Computed properties of LaY5IrSe2 (Amm2)

LaY5IrSe2 was built from La6IrTe2 (P-62m) by replacing 83.3% of the La by Lu in an ordered pattern, then replacing Te by Se, then replacing Lu by Y.

The DFT code relaxed the cell in PBEsol, with the DFT code's soft PAW datasets, plane waves to 420 eV, Gaussian smearing of 0.1 eV. That geometry also served for the hybrid HSE06. A copy was also relaxed with the machine-learned potential MACE-MPA-0 and r2SCAN.

Computing times, on virtual CPUs of a shared AMD EPYC server
Method | k-points | One run
PBEsol | 4×4×8 | 47 s on 2 CPUs
r2SCAN | 4×4×8 | 56 s on 1 CPU
HSE06 | 4×4×8 | 6.2 min on 4 CPUs
MACE-MPA-0 | n/a | under 1 s on 1 CPU
One run is the wall time to compute the 9-atom cell from scratch, at fixed geometry with those k-points, plus any analysis of its bands, orbitals and charges, which differs between methods.

A machine-learned potential finds that this structure, once disturbed, distorts and gains at least 20 meV per atom. HSE06 tends to make a metal's bands too wide and its moments too large, so a GGA is often nearer to measurement. The density of states is a broadened average over interpolated bands, and can be 20% or more from the value at the Fermi level itself.

Property | PBEsol | HSE06 | MACE-MPA-0 | r2SCAN
Formation energy (eV/atom) | −0.939 | n/a | −0.907 | −1.016
Volume per atom (Å³) | 24.30 | n/a | 25.59 | 25.69
Bulk modulus (GPa) | n/a | n/a | 61 | n/a
Density of states at E_F (states/eV per atom) | 0.88 | 0.61 | n/a | 0.80

It has no band gap in PBEsol, and the states at the Fermi level are mainly Y d. It has none in HSE06 either.

At 0 K, MACE-MPA-0 finds no imaginary vibration in a supercell of 18 atoms.

data_LaY5IrSe2
_symmetry_space_group_name_H-M 'Amm2'
_symmetry_Int_Tables_number 38
_cell_length_a 3.857
_cell_length_b 14.335
_cell_length_c 7.911
_cell_angle_alpha 90
_cell_angle_beta 90
_cell_angle_gamma 90
loop_
_atom_site_label
_atom_site_fract_x
_atom_site_fract_y
_atom_site_fract_z
Se1 0.5 0.1747 0.4937
Y1 0 0.2978 0.2902
Y2 0 0 0.4078
Y3 0.5 0.126 0.1248
La1 0.5 0 0.7478
Ir1 0 0 0.0271